Relaxed structures: Rh2PtNi

In Rh2PtNi, one Pt atom in 8 was replaced by Fe or Ir. All runs used one cell of 32 atoms, in which the atoms and the lattice relaxed.

Rh2PtNi (P4/mmm), spin-polarized, relaxed in PBEsol:
{"group": "P4/mmm", "cell": {"a": 3.744, "c": 3.781}, "sites": [["Ni", "1a", 0, 0, 0], ["Pt", "1c", 0.5, 0.5, 0], ["Rh", "2e", 0, 0.5, 0.5]]}

Fe substituting for Pt in Rh2PtNi (P4/mmm), 1 in 8, spin-polarized, relaxed in PBEsol:
{"group": "I4/mmm", "cell": {"a": 10.584, "c": 7.506}, "sites": [["Fe", "2a", 0, 0, 0], ["Ni", "8i", 0, 0.2478, 0], ["Ni", "8j", 0, 0.2486, 0.5], ["Pt", "2b", 0, 0, 0.5], ["Pt", "4c", 0, 0.5, 0], ["Pt", "8h", 0.2491, 0.2491, 0.5], ["Rh", "16k", 0.125, 0.375, 0.25], ["Rh", "16m", 0.1235, 0.1235, 0.2437]]}

Fe substituting for Pt in Rh2PtNi (P4/mmm), 1 in 8, spin-polarized, relaxed in r2SCAN (doubtful):
{"group": "I4/mmm", "cell": {"a": 10.653, "c": 7.565}, "sites": [["Fe", "2a", 0, 0, 0], ["Ni", "8i", 0, 0.2489, 0], ["Ni", "8j", 0, 0.2493, 0.5], ["Pt", "2b", 0, 0, 0.5], ["Pt", "4c", 0, 0.5, 0], ["Pt", "8h", 0.2499, 0.2499, 0.5], ["Rh", "16k", 0.1249, 0.3751, 0.25], ["Rh", "16m", 0.1237, 0.1237, 0.2444]]}

Ir substituting for Pt in Rh2PtNi (P4/mmm), 1 in 8, spin-polarized, relaxed in PBEsol:
{"group": "I4/mmm", "cell": {"a": 10.587, "c": 7.549}, "sites": [["Ir", "2a", 0, 0, 0], ["Ni", "8i", 0, 0.248, 0], ["Ni", "8j", 0, 0.2495, 0.5], ["Pt", "2b", 0, 0, 0.5], ["Pt", "4c", 0, 0.5, 0], ["Pt", "8h", 0.2497, 0.2497, 0.5], ["Rh", "16k", 0.1251, 0.3749, 0.25], ["Rh", "16m", 0.1243, 0.1243, 0.2476]]}

Ir substituting for Pt in Rh2PtNi (P4/mmm), 1 in 8, spin-polarized, relaxed in r2SCAN (doubtful):
{"group": "I4/mmm", "cell": {"a": 10.649, "c": 7.601}, "sites": [["Ir", "2a", 0, 0, 0], ["Ni", "8i", 0, 0.2486, 0], ["Ni", "8j", 0, 0.2494, 0.5], ["Pt", "2b", 0, 0, 0.5], ["Pt", "4c", 0, 0.5, 0], ["Pt", "8h", 0.2496, 0.2496, 0.5], ["Rh", "16k", 0.1251, 0.3749, 0.25], ["Rh", "16m", 0.1243, 0.1243, 0.2473]]}
